Relaxed structures: HfSe2

Biaxial strain was applied to HfSe2 in the (0001) plane. Positive strain is tensile. The atoms and the rest of the lattice relaxed, so that the only stress is the imposed one.

HfSe2 (R-3m), relaxed in rev-vdW-DF2 (Quantum ESPRESSO):
{"group": "R-3m", "cell": {"a": 3.747, "c": 19.101}, "sites": [["Hf", "3a", 0, 0, 0], ["Se", "6c", 0, 0, 0.2513]]}

HfSe2 (R-3m), -3% biaxial strain in the (0001) plane, relaxed in HSE06+D3 (VASP):
{"group": "R-3m", "cell": {"a": 3.625, "c": 19.699}, "sites": [["Hf", "3a", 0, 0, 0], ["Se", "6c", 0, 0, 0.2519]]}

HfSe2 (R-3m), -3% biaxial strain in the (0001) plane, relaxed in rev-vdW-DF2 (Quantum ESPRESSO):
{"group": "R-3m", "cell": {"a": 3.635, "c": 19.367}, "sites": [["Hf", "3a", 0, 0, 0], ["Se", "6c", 0, 0, 0.2499]]}

HfSe2 (R-3m), -3% biaxial strain in the (0001) plane, relaxed in r2SCAN+D3(BJ) (VASP):
{"group": "R-3m", "cell": {"a": 3.634, "c": 19.291}, "sites": [["Hf", "3a", 0, 0, 0], ["Se", "6c", 0, 0, 0.2504]]}

HfSe2 (R-3m), -3% biaxial strain in the (0001) plane, relaxed in LDA (VASP):
{"group": "R-3m", "cell": {"a": 3.566, "c": 18.881}, "sites": [["Hf", "3a", 0, 0, 0], ["Se", "6c", 0, 0, 0.2476]]}

HfSe2 (R-3m), -3% biaxial strain in the (0001) plane, relaxed in SCAN+rVV10 (VASP):
{"group": "R-3m", "cell": {"a": 3.628, "c": 19.391}, "sites": [["Hf", "3a", 0, 0, 0], ["Se", "6c", 0, 0, 0.2509]]}

HfSe2 (R-3m), -1.5% biaxial strain in the (0001) plane, relaxed in HSE06+D3 (VASP):
{"group": "R-3m", "cell": {"a": 3.681, "c": 19.587}, "sites": [["Hf", "3a", 0, 0, 0], ["Se", "6c", 0, 0, 0.2527]]}

HfSe2 (R-3m), -1.5% biaxial strain in the (0001) plane, relaxed in rev-vdW-DF2 (Quantum ESPRESSO):
{"group": "R-3m", "cell": {"a": 3.691, "c": 19.245}, "sites": [["Hf", "3a", 0, 0, 0], ["Se", "6c", 0, 0, 0.2506]]}

HfSe2 (R-3m), -1.5% biaxial strain in the (0001) plane, relaxed in r2SCAN+D3(BJ) (VASP):
{"group": "R-3m", "cell": {"a": 3.69, "c": 19.162}, "sites": [["Hf", "3a", 0, 0, 0], ["Se", "6c", 0, 0, 0.251]]}

HfSe2 (R-3m), -1.5% biaxial strain in the (0001) plane, relaxed in LDA (VASP):
{"group": "R-3m", "cell": {"a": 3.621, "c": 18.739}, "sites": [["Hf", "3a", 0, 0, 0], ["Se", "6c", 0, 0, 0.2483]]}

HfSe2 (R-3m), -1.5% biaxial strain in the (0001) plane, relaxed in SCAN+rVV10 (VASP):
{"group": "R-3m", "cell": {"a": 3.684, "c": 19.243}, "sites": [["Hf", "3a", 0, 0, 0], ["Se", "6c", 0, 0, 0.2515]]}

HfSe2 (R-3m), +1.5% biaxial strain in the (0001) plane, relaxed in HSE06+D3 (VASP):
{"group": "R-3m", "cell": {"a": 3.793, "c": 19.337}, "sites": [["Hf", "3a", 0, 0, 0], ["Se", "6c", 0, 0, 0.2541]]}

HfSe2 (R-3m), +1.5% biaxial strain in the (0001) plane, relaxed in rev-vdW-DF2 (Quantum ESPRESSO):
{"group": "R-3m", "cell": {"a": 3.803, "c": 18.951}, "sites": [["Hf", "3a", 0, 0, 0], ["Se", "6c", 0, 0, 0.252]]}

HfSe2 (R-3m), +1.5% biaxial strain in the (0001) plane, relaxed in r2SCAN+D3(BJ) (VASP):
{"group": "R-3m", "cell": {"a": 3.803, "c": 18.875}, "sites": [["Hf", "3a", 0, 0, 0], ["Se", "6c", 0, 0, 0.2524]]}

HfSe2 (R-3m), +1.5% biaxial strain in the (0001) plane, relaxed in LDA (VASP):
{"group": "R-3m", "cell": {"a": 3.732, "c": 18.488}, "sites": [["Hf", "3a", 0, 0, 0], ["Se", "6c", 0, 0, 0.2501]]}

HfSe2 (R-3m), +1.5% biaxial strain in the (0001) plane, relaxed in SCAN+rVV10 (VASP):
{"group": "R-3m", "cell": {"a": 3.796, "c": 18.935}, "sites": [["Hf", "3a", 0, 0, 0], ["Se", "6c", 0, 0, 0.2528]]}

HfSe2 (R-3m), +3% biaxial strain in the (0001) plane, relaxed in HSE06+D3 (VASP):
{"group": "R-3m", "cell": {"a": 3.849, "c": 19.191}, "sites": [["Hf", "3a", 0, 0, 0], ["Se", "6c", 0, 0, 0.2549]]}

HfSe2 (R-3m), +3% biaxial strain in the (0001) plane, relaxed in rev-vdW-DF2 (Quantum ESPRESSO):
{"group": "R-3m", "cell": {"a": 3.86, "c": 18.784}, "sites": [["Hf", "3a", 0, 0, 0], ["Se", "6c", 0, 0, 0.2526]]}

HfSe2 (R-3m), +3% biaxial strain in the (0001) plane, relaxed in r2SCAN+D3(BJ) (VASP):
{"group": "R-3m", "cell": {"a": 3.859, "c": 18.718}, "sites": [["Hf", "3a", 0, 0, 0], ["Se", "6c", 0, 0, 0.2531]]}

HfSe2 (R-3m), +3% biaxial strain in the (0001) plane, relaxed in LDA (VASP):
{"group": "R-3m", "cell": {"a": 3.787, "c": 18.319}, "sites": [["Hf", "3a", 0, 0, 0], ["Se", "6c", 0, 0, 0.2507]]}

HfSe2 (R-3m), +3% biaxial strain in the (0001) plane, relaxed in SCAN+rVV10 (VASP):
{"group": "R-3m", "cell": {"a": 3.852, "c": 18.774}, "sites": [["Hf", "3a", 0, 0, 0], ["Se", "6c", 0, 0, 0.2534]]}

HfSe2 (R-3m), +3% biaxial strain in the (0001) plane, other dimensions held, relaxed in HSE06+D3 (VASP):
{"group": "R-3m", "cell": {"a": 3.849, "c": 19.468}, "sites": [["Hf", "3a", 0, 0, 0], ["Se", "6c", 0, 0, 0.2559]]}

HfSe2 (R-3m), +3% biaxial strain in the (0001) plane, other dimensions held, relaxed in rev-vdW-DF2 (Quantum ESPRESSO):
{"group": "R-3m", "cell": {"a": 3.86, "c": 19.104}, "sites": [["Hf", "3a", 0, 0, 0], ["Se", "6c", 0, 0, 0.2538]]}

HfSe2 (R-3m), +3% biaxial strain in the (0001) plane, other dimensions held, relaxed in r2SCAN+D3(BJ) (VASP):
{"group": "R-3m", "cell": {"a": 3.859, "c": 19.024}, "sites": [["Hf", "3a", 0, 0, 0], ["Se", "6c", 0, 0, 0.2542]]}

HfSe2 (R-3m), +3% biaxial strain in the (0001) plane, other dimensions held, relaxed in LDA (VASP):
{"group": "R-3m", "cell": {"a": 3.787, "c": 18.633}, "sites": [["Hf", "3a", 0, 0, 0], ["Se", "6c", 0, 0, 0.252]]}

HfSe2 (R-3m), +3% biaxial strain in the (0001) plane, other dimensions held, relaxed in SCAN+rVV10 (VASP):
{"group": "R-3m", "cell": {"a": 3.852, "c": 19.088}, "sites": [["Hf", "3a", 0, 0, 0], ["Se", "6c", 0, 0, 0.2546]]}
